Orthorhombic Ge2NF from first principles

The starting structure is that of SnO (Cmce), with O replaced by equal parts of N and F and Sn replaced by Ge in one ordered arrangement.

Method
Structure relaxed by rev-vdW-DF2 in the program VASP. Also run on that structure: the hybrid PBE0@PBE (GPAW), GLLB-SC (GPAW) and PBEsol (GPAW).

Computing times, on virtual CPUs of a shared server
Method | k-points | One run
rev-vdW-DF2 (VASP) | 3×6×6 | not given
PBEsol (GPAW) | 3×6×6 | 2 min on 2 CPUs
GLLB-SC (GPAW) | 3×6×6 | 2 min on 2 CPUs
PBE0@PBE (GPAW) | 2×4×4 | 2.5 min on 2 CPUs
One run is the wall time to compute the 8-atom cell from scratch, at fixed geometry with those k-points, plus any analysis of its bands, orbitals and charges, which differs between methods.

A machine-learned potential finds that this structure, once disturbed, distorts and gains at least 243 meV per atom. The PBE0@PBE k-mesh misses a band edge, which was reached by a step of 0.10 eV along the rev-vdW-DF2 bands.

Structure
The crystal is orthorhombic (Aem2). Its primitive cell in fractional coordinates:
a, b, c = 7.728, 3.914, 3.914 Å; α, β, γ = 88.72°, 90°, 90°
N 0.5 0.8263 0.8263
N 0.5 0.3263 0.3263
F 0 0.2643 0.2643
F 0 0.7643 0.7643
Ge 0.8161 0.1216 0.6216
Ge 0.5923 0.7879 0.2879
Ge 0.4077 0.2879 0.7879
Ge 0.1839 0.6216 0.1216

Properties
Property | Method and value
Band gap (eV) | rev-vdW-DF2 gives 0.48, PBE0@PBE gives 1.79, GLLB-SC gives 1.25, PBEsol gives 0.43
Formation energy (eV/atom) | rev-vdW-DF2 gives −0.465
Volume per atom (Å³) | rev-vdW-DF2 gives 14.80
Harmonic-mean electron mass (m_e) | GLLB-SC gives 0.343, PBEsol gives 0.281

In rev-vdW-DF2 the gap is indirect; the valence edge is mainly N p and Ge p; the conduction edge is mainly Ge p.